Relaxed structures: In6GaPAs6

One point defect at a time was put into In6GaPAs6: Ga-on-As antisite (site 1 of 6); O interstitial. The perfect cell has 42 atoms. Its lattice was held, and the atoms relaxed.

In6GaPAs6 (R3m), relaxed in PBEsol:
{"group": "R3m", "cell": {"a": 4.241, "c": 72.861}, "sites": [["As", "3a", 0, 0, 0.001], ["As", "3a", 0, 0, 0.2857], ["As", "3a", 0, 0, 0.4316], ["As", "3a", 0, 0, 0.5703], ["As", "3a", 0, 0, 0.7163], ["As", "3a", 0, 0, 0.855], ["Ga", "3a", 0, 0, 0.4653], ["In", "3a", 0, 0, 0.0371], ["In", "3a", 0, 0, 0.1756], ["In", "3a", 0, 0, 0.3217], ["In", "3a", 0, 0, 0.6063], ["In", "3a", 0, 0, 0.7524], ["In", "3a", 0, 0, 0.8909], ["P", "3a", 0, 0, 0.1405]]}

A neutral Ga-on-As antisite (site 1 of 6) in In6GaPAs6 (R3m), 42-atom cell, spin-polarized, relaxed in r2SCAN:
42
Lattice="-6.3845 3.6861 0 6.3845 3.6861 0 -2.1282 -1.2287 -24.3715" pbc="T T T"
As -4.255 2.46 -24.301
As 0.003 2.457 -24.301
Ga 4.26 2.46 -24.179
In -4.257 2.457 -21.632
In 0 2.457 -21.632
In 4.252 2.455 -21.614
As 0.004 0.002 -20.697
As -2.129 3.677 -20.693
As 2.12 3.69 -20.693
In 0.012 0.007 -18.07
In -2.129 3.67 -18.067
In 2.114 3.693 -18.067
As -2.129 1.217 -17.165
As 2.137 1.234 -17.166
As -0.011 4.92 -17.165
Ga -2.129 1.225 -14.718
Ga 2.129 1.229 -14.718
Ga -0.003 4.916 -14.718
P -4.257 2.457 -14.088
P -0.001 2.457 -14.088
P 4.255 2.457 -14.08
In -4.255 2.456 -11.529
In -0.001 2.459 -11.529
In 4.253 2.456 -11.523
As 0 0 -10.617
As -2.129 3.685 -10.608
As 2.127 3.686 -10.608
In 0.002 0.001 -7.994
In -2.128 3.686 -7.982
In 2.128 3.686 -7.982
As -2.124 1.227 -7.078
As 2.127 1.228 -7.074
As 0 4.919 -7.078
In -2.106 1.22 -4.448
In 2.112 1.219 -4.444
In 0.004 4.938 -4.448
As -4.236 2.448 -3.53
As 0.002 2.48 -3.53
As 4.244 2.45 -3.53
In -0.002 2.411 -0.899
In -4.298 2.479 -0.899
In 4.292 2.478 -0.899

A neutral Ga-on-As antisite (site 1 of 6) in In6GaPAs6 (R3m), 42-atom cell, spin-polarized, relaxed in PBEsol:
42
Lattice="-6.3616 3.6729 0 6.3616 3.6729 0 -2.1205 -1.2243 -24.2868" pbc="T T T"
As -4.236 2.446 -24.23
As 0 2.454 -24.23
Ga 4.241 2.448 -24.083
In -4.239 2.449 -21.574
In 0.001 2.45 -21.574
In 4.242 2.449 -21.522
As 0.011 0.006 -20.629
As -2.119 3.662 -20.627
As 2.112 3.679 -20.627
In 0.016 0.009 -18.008
In -2.119 3.657 -18.007
In 2.108 3.682 -18.007
As -2.119 1.212 -17.106
As 2.133 1.232 -17.105
As -0.01 4.905 -17.106
Ga -2.12 1.222 -14.654
Ga 2.123 1.226 -14.654
Ga -0.001 4.899 -14.654
P -4.241 2.449 -14.041
P 0 2.449 -14.041
P 4.242 2.449 -14.033
In -4.24 2.447 -11.493
In 4.238 2.447 -11.486
In -0.001 2.45 -11.493
As -0.001 0 -10.582
As -2.122 3.671 -10.575
As 2.118 3.673 -10.575
In -0.002 -0.001 -7.964
In -2.123 3.671 -7.954
In 2.118 3.672 -7.954
As -2.121 1.221 -7.052
As 2.117 1.222 -7.053
As -0.003 4.898 -7.052
In -2.102 1.21 -4.427
In 2.099 1.212 -4.429
In -0.003 4.92 -4.427
As -4.226 2.438 -3.516
As 4.221 2.437 -3.511
As -0.002 2.467 -3.516
In 0.007 2.388 -0.891
In -4.29 2.485 -0.891
In 4.293 2.479 -0.883

A neutral O interstitial in In6GaPAs6 (R3m), 42-atom cell, relaxed in r2SCAN:
43
Lattice="-6.3845 3.6861 0 6.3845 3.6861 0 -2.1282 -1.2287 -24.3715" pbc="T T T"
As -4.395 2.507 -24.281
As 4.125 2.408 -24.21
As -0.032 2.557 -24.168
In -4.314 2.485 -21.639
In 0.018 2.503 -21.562
In -2.166 6.106 -21.593
As -0.046 0.017 -20.724
As -2.164 3.662 -20.698
As 2.138 3.726 -20.688
In -0.01 0.003 -18.1
In -2.144 3.683 -18.08
In 2.127 3.702 -18.07
As -2.127 1.231 -17.185
As 2.117 1.234 -17.206
As -0.013 4.92 -17.203
Ga -4.254 4.915 -14.766
Ga 0.001 4.92 -14.762
Ga -2.123 1.228 -14.75
P -4.253 2.459 -14.127
P 0.012 2.458 -14.138
P -2.127 6.143 -14.124
In -4.248 2.454 -11.573
In 0.03 2.453 -11.594
In -2.119 6.143 -11.571
As -6.376 3.689 -10.675
As -2.098 3.671 -10.704
As 2.141 3.687 -10.661
In -2.055 3.649 -8.096
In -6.372 3.689 -8.057
In 2.16 3.695 -8.038
As -4.181 4.879 -7.25
As -2.107 1.222 -7.097
As 0.023 4.929 -7.141
In -4.183 4.838 -4.647
In -2.228 1.192 -4.451
In -0.047 4.999 -4.51
As 0.04 2.434 -3.968
As 4.188 2.44 -3.505
As -4.312 2.474 -3.501
O 0.638 2.275 -2.326
In -4.386 2.508 -0.851
In 4.105 2.494 -0.857
In -0.06 2.48 -0.421

A neutral O interstitial in In6GaPAs6 (R3m), 42-atom cell, relaxed in PBEsol:
43
Lattice="-6.3616 3.6729 0 6.3616 3.6729 0 -2.1205 -1.2243 -24.2868" pbc="T T T"
As -4.395 2.502 -24.195
As 4.088 2.402 -24.125
As -0.047 2.557 -24.079
In -4.303 2.479 -21.563
In 0.014 2.498 -21.48
In -2.164 6.086 -21.516
As -0.052 0.02 -20.651
As -2.162 3.65 -20.622
As 2.127 3.718 -20.611
In -0.014 0.006 -18.034
In -2.14 3.672 -18.011
In 2.117 3.693 -18.001
As -2.122 1.229 -17.115
As 2.106 1.232 -17.14
As -0.017 4.906 -17.136
Ga -2.116 1.225 -14.68
Ga 2.122 1.225 -14.7
Ga 0 4.904 -14.694
P 4.241 2.449 -14.081
P -4.24 2.451 -14.084
P 0.011 2.451 -14.097
In 0.036 2.442 -11.568
In -4.231 2.443 -11.545
In -2.109 6.119 -11.543
As -2.086 3.653 -10.676
As -6.351 3.673 -10.642
As 2.138 3.672 -10.626
In -2.033 3.626 -8.081
In -6.346 3.673 -8.036
In 2.161 3.682 -8.016
As -4.156 4.856 -7.24
As -2.09 1.214 -7.065
As 0.03 4.906 -7.115
In -4.154 4.81 -4.65
In -0.044 4.982 -4.495
In -2.213 1.185 -4.428
As 0.057 2.419 -3.957
As 4.173 2.423 -3.491
As -4.293 2.464 -3.487
O 0.678 2.262 -2.316
In 4.07 2.486 -0.852
In -4.387 2.507 -0.846
In -0.072 2.475 -0.421
